Relaxed structures: KO3Cl

In KO3Cl, one K atom in 7 was replaced by Rb, Sr or Ba. All runs used one cell of 35 atoms, in which the atoms and the lattice relaxed.

Rb substituting for K in KO3Cl (R3m), 1 in 7, relaxed in PBEsol (VASP):
{"group": "R3", "cell": {"a": 15.226, "c": 8.569}, "sites": [["Cl", "3a", 0, 0, 0.4599], ["Cl", "9b", 0.0483, 0.8065, 0.132], ["Cl", "9b", 0.1418, 0.4274, 0.4625], ["K", "9b", 0.0482, 0.8113, 0.6424], ["K", "9b", 0.1431, 0.4289, 0.9735], ["O", "9b", 0.0204, 0.9207, 0.393], ["O", "9b", 0.032, 0.2919, 0.7312], ["O", "9b", 0.0683, 0.7262, 0.0684], ["O", "9b", 0.0947, 0.2227, 0.0627], ["O", "9b", 0.141, 0.0285, 0.7241], ["O", "9b", 0.1605, 0.3463, 0.3989], ["O", "9b", 0.1702, 0.7182, 0.7309], ["Rb", "3a", 0, 0, 0.985]]}

Sr substituting for K in KO3Cl (R3m), 1 in 7, spin-polarized, relaxed in PBEsol (VASP):
{"group": "R3", "cell": {"a": 14.984, "c": 8.467}, "sites": [["Cl", "3a", 0, 0, 0.5294], ["Cl", "9b", 0.0473, 0.2337, 0.1998], ["Cl", "9b", 0.1482, 0.7113, 0.5353], ["K", "9b", 0.0496, 0.2432, 0.6864], ["K", "9b", 0.1379, 0.7154, 0.0292], ["O", "9b", 0.0234, 0.504, 0.9453], ["O", "9b", 0.026, 0.1282, 0.2537], ["O", "9b", 0.0556, 0.862, 0.9338], ["O", "9b", 0.0708, 0.7304, 0.6228], ["O", "9b", 0.0836, 0.3823, 0.9416], ["O", "9b", 0.1015, 0.0803, 0.5981], ["O", "9b", 0.2033, 0.0781, 0.9369], ["Sr", "3a", 0, 0, 0.0185]]}
